Relaxed structures: CoNiB2

A uniaxial stress strained CoNiB2 along [001]. Positive strain is tensile. Indices refer to the conventional cell of the ordered crystal (P21/m). The atoms and the rest of the lattice relaxed, so that the only stress is the imposed one.

CoNiB2 (P21/m), -0.8% uniaxial strain along [001], relaxed in PBEsol (VASP):
{"group": "P2_1/m", "cell": {"a": 3.887, "b": 2.991, "c": 5.567, "beta": 108.32}, "sites": [["B", "2e", 0.1451, 0.25, 0.2928], ["B", "2e", 0.3581, 0.75, 0.221], ["Co", "2e", 0.2869, 0.75, 0.5738], ["Ni", "2e", 0.2186, 0.25, 0.9312]]}

CoNiB2 (P21/m), -1.6% uniaxial strain along [001], relaxed in PBEsol (VASP):
{"group": "P2_1/m", "cell": {"a": 3.892, "b": 3.003, "c": 5.523, "beta": 108.39}, "sites": [["B", "2e", 0.1455, 0.25, 0.2931], ["B", "2e", 0.3577, 0.75, 0.2204], ["Co", "2e", 0.287, 0.75, 0.574], ["Ni", "2e", 0.2185, 0.25, 0.9311]]}

CoNiB2 (P21/m), -2.4% uniaxial strain along [001], relaxed in PBEsol (VASP):
{"group": "P2_1/m", "cell": {"a": 3.898, "b": 3.015, "c": 5.478, "beta": 108.44}, "sites": [["B", "2e", 0.1458, 0.25, 0.2934], ["B", "2e", 0.3573, 0.75, 0.2197], ["Co", "2e", 0.2872, 0.75, 0.5743], ["Ni", "2e", 0.2185, 0.25, 0.931]]}

CoNiB2 (P21/m), -2.4% uniaxial strain along [001], other dimensions held, relaxed in PBEsol (VASP):
{"group": "P2_1/m", "cell": {"a": 3.873, "b": 2.98, "c": 5.478, "beta": 107.87}, "sites": [["B", "2e", 0.1456, 0.25, 0.2934], ["B", "2e", 0.3578, 0.75, 0.2198], ["Co", "2e", 0.2868, 0.75, 0.5744], ["Ni", "2e", 0.2185, 0.25, 0.931]]}
